Computed properties of Zr6CO (P312)

Zr6CO was built from Zr3O (P6322) by replacing 50% of the O by C in an ordered pattern.

r2SCAN: meta-GGA DFT (VASP), gave the structure
PBEsol: plane-wave DFT (Quantum ESPRESSO), relaxed for itself
MACE-MPA-0: machine-learned potential, relaxed for itself
PBE: plane-wave DFT (VASP), at the r2SCAN geometry

Computing times, on virtual CPUs of a shared server
Method | k-points | One run
r2SCAN (VASP) | 8×8×8 | not given
r2SCAN (GPAW) | 8×8×8 | 9.9 min on 8 CPUs
PBEsol (Quantum ESPRESSO) | 8×8×8 | not given
PBE (VASP) | 8×8×8 | not given
SCAN (VASP) | 8×8×8 | not given
MACE-MPA-0 | n/a | under 1 s on 1 CPU
One run is the wall time to compute the 8-atom cell from scratch, at fixed geometry with those k-points, plus any analysis of its bands, orbitals and charges, which differs between methods.

The density of states is a broadened average over interpolated bands, and can be 20% or more from the value at the Fermi level itself. The formation energy's elemental references include diamond-cubic C.

data_Zr6CO
_symmetry_space_group_name_H-M 'P312'
_symmetry_Int_Tables_number 149
_cell_length_a 5.691
_cell_length_b 5.691
_cell_length_c 5.313
_cell_angle_alpha 90
_cell_angle_beta 90
_cell_angle_gamma 120
loop_
_atom_site_label
_atom_site_fract_x
_atom_site_fract_y
_atom_site_fract_z
C1 0.6667 0.3333 0.5
O1 0.3333 0.6667 0
Zr1 0.6545 0.0024 0.2503

At 0 K, MACE-MPA-0 finds no imaginary vibration in a supercell of 64 atoms. Its r2SCAN energy of mixing from Zr3O and Zr3C in the P6322 structure is −30 meV/atom.

Method | Formation energy (eV/atom) | Volume per atom (Å³) | Bulk modulus (GPa) | Density of states within 0.4 eV of E_F (states/eV per atom)
r2SCAN | −1.044 | 18.63 | n/a | 0.66
PBEsol | −0.976 | 18.01 | n/a | 0.79
MACE-MPA-0 | −0.925 | 18.67 | 125 | n/a
PBE | n/a | n/a | n/a | 0.79

It has no band gap in r2SCAN, and the states at the Fermi level are mainly Zr d.